Relaxed structures: In3Ga3As4Sb2

In In3Ga3As4Sb2, one Sb atom in 4 (next to 4 In) was replaced by Si, P or Sn. All runs used one cell of 24 atoms, in which the atoms and the lattice relaxed.

In3Ga3As4Sb2 (Pmm2), relaxed in r2SCAN+D3(BJ):
{"group": "Pmm2", "cell": {"a": 4.243, "b": 4.244, "c": 18.119}, "sites": [["As", "1a", 0, 0, 0.0143], ["As", "1a", 0, 0, 0.3313], ["As", "1a", 0, 0, 0.6482], ["As", "1d", 0.5, 0.5, 0.5024], ["Ga", "1b", 0, 0.5, 0.0877], ["Ga", "1c", 0.5, 0, 0.2579], ["Ga", "1c", 0.5, 0, 0.5752], ["In", "1b", 0, 0.5, 0.417], ["In", "1b", 0, 0.5, 0.7338], ["In", "1c", 0.5, 0, 0.9283], ["Sb", "1d", 0.5, 0.5, 0.1728], ["Sb", "1d", 0.5, 0.5, 0.8311]]}

In3Ga3As4Sb2 (Pmm2), relaxed in PBEsol0+SOC:
{"group": "Pmm2", "cell": {"a": 4.219, "b": 4.22, "c": 18.008}, "sites": [["As", "1b", 0, 0.5, 0.3511], ["As", "1b", 0, 0.5, 0.6685], ["As", "1b", 0, 0.5, 0.9865], ["As", "1c", 0.5, 0, 0.4976], ["Ga", "1a", 0, 0, 0.4244], ["Ga", "1a", 0, 0, 0.7421], ["Ga", "1d", 0.5, 0.5, 0.9127], ["In", "1a", 0, 0, 0.0722], ["In", "1d", 0.5, 0.5, 0.2657], ["In", "1d", 0.5, 0.5, 0.5829], ["Sb", "1c", 0.5, 0, 0.1689], ["Sb", "1c", 0.5, 0, 0.8274]]}

In3Ga3As4Sb2 (Pmm2), relaxed in HSE06:
{"group": "Pmm2", "cell": {"a": 4.264, "b": 4.269, "c": 18.181}, "sites": [["As", "1a", 0, 0, 0.351], ["As", "1a", 0, 0, 0.6686], ["As", "1a", 0, 0, 0.9866], ["As", "1d", 0.5, 0.5, 0.4977], ["Ga", "1b", 0, 0.5, 0.4243], ["Ga", "1b", 0, 0.5, 0.7424], ["Ga", "1c", 0.5, 0, 0.9125], ["In", "1b", 0, 0.5, 0.0723], ["In", "1c", 0.5, 0, 0.2653], ["In", "1c", 0.5, 0, 0.5829], ["Sb", "1d", 0.5, 0.5, 0.169], ["Sb", "1d", 0.5, 0.5, 0.8275]]}

Si substituting for Sb (next to 4 In) in In3Ga3As4Sb2 (Pmm2), 1 in 4, relaxed in r2SCAN:
24
Lattice="4.1989 4.2024 0 4.1989 -4.2024 0 -4.1989 0 -18.3322" pbc="T T T"
In 2.099 -0.141 -16.932
In -2.099 0.141 -16.932
Si 2.099 -2.101 -15.238
Sb 2.099 2.101 -15.24
In 0.14 -2.101 -13.537
In -0.14 2.101 -13.537
As 0 0 -11.944
As 4.199 0 -11.944
Ga -2.099 -0.023 -10.589
Ga 2.099 0.023 -10.589
As 2.099 -2.101 -9.259
As 2.099 2.101 -9.218
In 4.184 -2.101 -7.658
In 4.214 2.101 -7.658
As 0 0 -6.069
As 4.199 0 -6.069
Ga 2.099 0.013 -4.716
Ga 6.298 -0.013 -4.716
Sb 2.099 -2.101 -3.159
Sb 2.099 2.101 -3.12
Ga 4.176 -2.101 -1.561
Ga 4.221 2.101 -1.561
As 0 0 -0.204
As 4.199 0 -0.204

Si substituting for Sb (next to 4 In) in In3Ga3As4Sb2 (Pmm2), 1 in 4, relaxed in PBEsol:
24
Lattice="4.1852 4.1879 0 4.1852 -4.1879 0 -4.1852 0 -18.2679" pbc="T T T"
In 2.093 -0.141 -16.867
In -2.093 0.141 -16.867
Si 2.093 -2.094 -15.184
Sb 2.093 2.094 -15.186
In 0.14 -2.094 -13.494
In -0.14 2.094 -13.494
As 0 0 -11.908
As 4.185 0 -11.908
Ga -2.093 -0.025 -10.556
Ga 2.093 0.025 -10.556
As 2.093 -2.094 -9.231
As 2.093 2.094 -9.184
In 4.168 -2.094 -7.633
In 4.203 2.094 -7.633
As 0 0 -6.049
As 4.185 0 -6.049
Ga 2.093 0.015 -4.701
Ga 6.278 -0.015 -4.701
Sb 2.093 -2.094 -3.149
Sb 2.093 2.094 -3.104
Ga 4.161 -2.094 -1.55
Ga 4.21 2.094 -1.55
As 0 0 -0.196
As 4.185 0 -0.196

Si substituting for Sb (next to 4 In) in In3Ga3As4Sb2 (Pmm2), 1 in 4, relaxed in r2SCAN+D3(BJ):
24
Lattice="4.1779 4.1782 0 4.1779 -4.1782 0 -4.1779 0 -18.2521" pbc="T T T"
In 2.089 -0.141 -16.859
In -2.089 0.141 -16.859
Si 2.089 -2.089 -15.169
Sb 2.089 2.089 -15.171
In 0.14 -2.089 -13.478
In -0.14 2.089 -13.478
As 0 0 -11.89
As 4.178 0 -11.89
Ga -2.089 -0.024 -10.543
Ga 2.089 0.024 -10.543
As 2.089 -2.089 -9.22
As 2.089 2.089 -9.177
In 4.162 -2.089 -7.625
In 4.194 2.089 -7.625
As 0 0 -6.042
As 4.178 0 -6.042
Ga 2.089 0.014 -4.697
Ga 6.267 -0.014 -4.697
Sb 2.089 -2.089 -3.147
Sb 2.089 2.089 -3.105
Ga 4.155 -2.089 -1.554
Ga 4.201 2.089 -1.554
As 0 0 -0.204
As 4.178 0 -0.204

Si substituting for Sb (next to 4 In) in In3Ga3As4Sb2 (Pmm2), 1 in 4, relaxed in HSE06:
24
Lattice="4.2257 4.177 0 4.2257 -4.177 0 -4.2257 0 -18.3752" pbc="T T T"
In 2.113 -0.148 -16.997
In -2.113 0.148 -16.997
Sb 2.113 2.089 -15.258
Si 2.113 -2.089 -15.227
In 0.128 -2.089 -13.57
In -0.128 2.089 -13.57
As 0 0 -11.965
As 4.226 0 -11.965
Ga -2.113 -0.02 -10.615
Ga 2.113 0.02 -10.615
As 2.113 -2.089 -9.264
As 2.113 2.089 -9.23
In 4.213 -2.089 -7.681
In 4.239 2.089 -7.681
As 0 0 -6.084
As 4.226 0 -6.084
Ga 2.113 0.014 -4.735
Ga 6.339 -0.014 -4.735
Sb 2.113 -2.089 -3.167
Sb 2.113 2.089 -3.123
Ga 4.2 -2.089 -1.583
Ga 4.251 2.089 -1.583
As 0 0 -0.199
As 4.226 0 -0.199

P substituting for Sb (next to 4 In) in In3Ga3As4Sb2 (Pmm2), 1 in 4, relaxed in r2SCAN:
24
Lattice="4.2284 4.2286 0 4.2284 -4.2286 0 -4.2284 0 -18.0145" pbc="T T T"
In 2.114 -0.127 -16.585
In -2.114 0.127 -16.585
P 2.114 -2.114 -14.972
Sb 2.114 2.114 -14.973
In 0.127 -2.114 -13.359
In -0.127 2.114 -13.359
As 0 0 -11.787
As 4.228 0 -11.787
Ga -2.114 -0.037 -10.447
Ga 2.114 0.037 -10.447
As 2.114 -2.114 -9.142
As 2.114 2.114 -9.073
In 4.205 -2.114 -7.539
In 4.252 2.114 -7.539
As 0 0 -5.965
As 4.228 0 -5.965
Ga 2.114 0.02 -4.617
Ga 6.343 -0.02 -4.617
Sb 2.114 -2.114 -3.09
Sb 2.114 2.114 -3.023
Ga 4.192 -2.114 -1.496
Ga 4.265 2.114 -1.496
As 0 0 -0.147
As 4.228 0 -0.147

P substituting for Sb (next to 4 In) in In3Ga3As4Sb2 (Pmm2), 1 in 4, relaxed in PBEsol:
24
Lattice="4.2161 4.2178 0 4.2161 -4.2178 0 -4.2161 0 -17.9467" pbc="T T T"
In 2.108 -0.13 -16.519
In -2.108 0.13 -16.519
P 2.108 -2.109 -14.915
Sb 2.108 2.109 -14.917
In 0.129 -2.109 -13.311
In -0.129 2.109 -13.311
As 0 0 -11.747
As 4.216 0 -11.747
Ga -2.108 -0.04 -10.41
Ga 2.108 0.04 -10.41
As 2.108 -2.109 -9.115
As 2.108 2.109 -9.035
In 4.188 -2.109 -7.512
In 4.244 2.109 -7.512
As 0 0 -5.944
As 4.216 0 -5.944
Ga 2.108 0.025 -4.602
Ga 6.324 -0.025 -4.602
Sb 2.108 -2.109 -3.083
Sb 2.108 2.109 -3.005
Ga 4.176 -2.109 -1.485
Ga 4.257 2.109 -1.485
As 0 0 -0.142
As 4.216 0 -0.142

P substituting for Sb (next to 4 In) in In3Ga3As4Sb2 (Pmm2), 1 in 4, relaxed in r2SCAN+D3(BJ):
24
Lattice="4.2069 4.2071 0 4.2069 -4.2071 0 -4.2069 0 -17.9279" pbc="T T T"
In 2.103 -0.127 -16.507
In -2.103 0.127 -16.507
P 2.103 -2.104 -14.9
Sb 2.103 2.104 -14.901
In 0.127 -2.104 -13.293
In -0.127 2.104 -13.293
As 0 0 -11.728
As 4.207 0 -11.728
Ga -2.103 -0.038 -10.396
Ga 2.103 0.038 -10.396
As 2.103 -2.104 -9.101
As 2.103 2.104 -9.028
In 4.181 -2.104 -7.502
In 4.232 2.104 -7.502
As 0 0 -5.935
As 4.207 0 -5.935
Ga 2.103 0.022 -4.596
Ga 6.31 -0.022 -4.596
Sb 2.103 -2.104 -3.078
Sb 2.103 2.104 -3.007
Ga 4.169 -2.104 -1.489
Ga 4.245 2.104 -1.489
As 0 0 -0.149
As 4.207 0 -0.149

P substituting for Sb (next to 4 In) in In3Ga3As4Sb2 (Pmm2), 1 in 4, relaxed in PBEsol0+SOC:
24
Lattice="4.1841 4.1844 0 4.1841 -4.1844 0 -4.1841 0 -17.8197" pbc="T T T"
In 2.092 -0.125 -16.401
In -2.092 0.125 -16.401
P 2.092 -2.092 -14.81
Sb 2.092 2.092 -14.811
In 0.124 -2.092 -13.219
In -0.124 2.092 -13.219
As 0 0 -11.668
As 4.184 0 -11.668
Ga -2.092 -0.038 -10.337
Ga 2.092 0.038 -10.337
As 2.092 -2.092 -9.044
As 2.092 2.092 -8.972
In 4.159 -2.092 -7.459
In 4.209 2.092 -7.459
As 0 0 -5.905
As 4.184 0 -5.905
Ga 2.092 0.023 -4.569
Ga 6.276 -0.023 -4.569
Sb 2.092 -2.092 -3.058
Sb 2.092 2.092 -2.985
Ga 4.145 -2.092 -1.474
Ga 4.223 2.092 -1.474
As 0 0 -0.137
As 4.184 0 -0.137

P substituting for Sb (next to 4 In) in In3Ga3As4Sb2 (Pmm2), 1 in 4, relaxed in HSE06:
24
Lattice="4.2321 4.2324 0 4.2321 -4.2324 0 -4.2321 0 -18.0235" pbc="T T T"
In 2.116 -0.125 -16.588
In -2.116 0.125 -16.588
P 2.116 -2.116 -14.98
Sb 2.116 2.116 -14.981
In 0.125 -2.116 -13.372
In -0.125 2.116 -13.372
As 0 0 -11.804
As 4.232 0 -11.804
Ga -2.116 -0.036 -10.456
Ga 2.116 0.036 -10.456
As 2.116 -2.116 -9.143
As 2.116 2.116 -9.077
In 4.209 -2.116 -7.543
In 4.255 2.116 -7.543
As 0 0 -5.972
As 4.232 0 -5.972
Ga 2.116 0.02 -4.619
Ga 6.348 -0.02 -4.619
Sb 2.116 -2.116 -3.088
Sb 2.116 2.116 -3.023
Ga 4.196 -2.116 -1.492
Ga 4.268 2.116 -1.492
As 0 0 -0.138
As 4.232 0 -0.138

Sn substituting for Sb (next to 4 In) in In3Ga3As4Sb2 (Pmm2), 1 in 4, relaxed in r2SCAN:
24
Lattice="4.223 4.2243 0 4.223 -4.2243 0 -4.223 0 -18.5378" pbc="T T T"
In -2.112 0.038 -17.254
In 2.111 -0.038 -17.254
Sn 2.111 -2.112 -15.408
Sb 2.112 2.112 -15.409
In 0.037 -2.112 -13.561
In -0.037 2.112 -13.561
As 0 0 -11.981
As 4.223 0 -11.981
Ga -2.111 0.004 -10.63
Ga 2.111 -0.004 -10.63
As 2.111 -2.112 -9.284
As 2.112 2.112 -9.293
In 4.226 -2.112 -7.716
In 4.22 2.112 -7.716
As 0 0 -6.139
As 4.223 0 -6.139
Ga 2.112 -0.002 -4.791
Ga 6.334 0.002 -4.791
Sb 2.111 -2.112 -3.22
Sb 2.111 2.112 -3.23
Ga 4.227 -2.112 -1.661
Ga 4.219 2.112 -1.661
As 0 0 -0.303
As 4.223 0 -0.303

Sn substituting for Sb (next to 4 In) in In3Ga3As4Sb2 (Pmm2), 1 in 4, relaxed in PBEsol:
24
Lattice="4.2087 4.2102 0 4.2087 -4.2102 0 -4.2087 0 -18.483" pbc="T T T"
In -2.104 0.036 -17.201
In 2.104 -0.036 -17.201
Sn 2.104 -2.105 -15.362
Sb 2.104 2.105 -15.364
In 0.034 -2.105 -13.522
In -0.034 2.105 -13.522
As 0 0 -11.949
As 4.209 0 -11.949
Ga -2.104 0.005 -10.6
Ga 2.104 -0.005 -10.6
As 2.104 -2.105 -9.256
As 2.104 2.105 -9.268
In 4.212 -2.105 -7.694
In 4.205 2.105 -7.694
As 0 0 -6.122
As 4.209 0 -6.122
Ga 2.104 -0.003 -4.779
Ga 6.313 0.003 -4.779
Sb 2.104 -2.105 -3.209
Sb 2.104 2.105 -3.22
Ga 4.214 -2.105 -1.652
Ga 4.203 2.105 -1.652
As 0 0 -0.298
As 4.209 0 -0.298

Sn substituting for Sb (next to 4 In) in In3Ga3As4Sb2 (Pmm2), 1 in 4, relaxed in r2SCAN+D3(BJ):
24
Lattice="4.1989 4.2026 0 4.1989 -4.2026 0 -4.1989 0 -18.4544" pbc="T T T"
In -2.099 0.038 -17.176
In 2.099 -0.038 -17.176
Sn 2.099 -2.101 -15.341
Sb 2.099 2.101 -15.341
In 0.037 -2.101 -13.5
In -0.037 2.101 -13.5
As 0 0 -11.925
As 4.199 0 -11.925
Ga -2.099 0.004 -10.581
Ga 2.099 -0.004 -10.581
As 2.099 2.101 -9.253
As 2.099 -2.101 -9.243
In 4.202 -2.101 -7.681
In 4.196 2.101 -7.681
As 0 0 -6.111
As 4.199 0 -6.111
Ga 2.099 -0.003 -4.77
Ga 6.298 0.003 -4.77
Sb 2.099 -2.101 -3.206
Sb 2.099 2.101 -3.217
Ga 4.204 -2.101 -1.652
Ga 4.194 2.101 -1.652
As 0 0 -0.304
As 4.199 0 -0.304

Sn substituting for Sb (next to 4 In) in In3Ga3As4Sb2 (Pmm2), 1 in 4, relaxed in HSE06:
24
Lattice="4.2222 4.2302 0 4.2222 -4.2302 0 -4.2222 0 -18.5651" pbc="T T T"
In -2.111 0.037 -17.28
In 2.111 -0.037 -17.28
Sn 2.111 -2.115 -15.432
Sb 2.111 2.115 -15.437
In 0.034 -2.115 -13.579
In -0.034 2.115 -13.579
As 0 0 -12.004
As 4.222 0 -12.004
Ga -2.111 0.004 -10.644
Ga 2.111 -0.004 -10.644
As 2.111 -2.115 -9.293
As 2.111 2.115 -9.304
In 4.225 -2.115 -7.725
In 4.219 2.115 -7.725
As 0 0 -6.152
As 4.222 0 -6.152
Ga 2.111 -0.003 -4.796
Ga 6.333 0.003 -4.796
Sb 2.111 -2.115 -3.226
Sb 2.111 2.115 -3.237
Ga 4.227 -2.115 -1.662
Ga 4.217 2.115 -1.662
As 0 0 -0.302
As 4.222 0 -0.302
